W5B2Si (I4/mcm)

W5B2Si was built from Mo5B2Si (I4/mcm) by replacing Mo by W.

Method
Structure relaxed by PBEsol in the program VASP. Relaxed separately: the machine-learned potential SevenNet-l3i5.

Computing times, on virtual CPUs of a shared server
Method | k-points | One run
PBEsol (VASP) | 6×6×6 | 2.3 min on 8 CPUs
r2SCAN (VASP) | 6×6×6 | 2.7 min on 6 CPUs
SevenNet-l3i5 | n/a | 1.1 s on 1 CPU
One run is the wall time to compute the 16-atom cell from scratch, at fixed geometry with those k-points, plus any analysis of its bands, orbitals and charges, which differs between methods.

The density of states is a broadened average over interpolated bands, and can be 20% or more from the value at the Fermi level itself.

Properties
Property | Method and value
Formation energy (eV/atom) | PBEsol gives −0.315, SevenNet-l3i5 gives −0.288
Volume per atom (Å³) | PBEsol gives 12.52, SevenNet-l3i5 gives 12.91
Bulk modulus (GPa) | SevenNet-l3i5 gives 333
Density of states within 0.4 eV of E_F (states/eV per atom) | PBEsol gives 0.52

It has no band gap in PBEsol, and the states at the Fermi level are mainly W d.

Stability
At 0 K, SevenNet-l3i5 finds no imaginary vibration in a supercell of 32 atoms.

Structure
The crystal is tetragonal (I4/mcm). Its primitive cell in POSCAR format:
W5B2Si
1.0
-3.0218 3.0218 5.4854
3.0218 3.0218 5.4854
0 6.0436 0
B Si W
4 2 10
Direct
0.1272 0.8728 0.3728
0.3728 0.6272 0.8728
0.8728 0.1272 0.6272
0.6272 0.3728 0.1272
0.75 0.75 0.25
0.25 0.25 0.75
0 0 0
0.3017 0.98 0.52
0.48 0.8017 0.02
0.6983 0.02 0.48
0.02 0.6983 0.8017
0.1983 0.52 0.3017
0.52 0.1983 0.98
0.8017 0.48 0.6983
0.5 0.5 0.5
0.98 0.3017 0.1983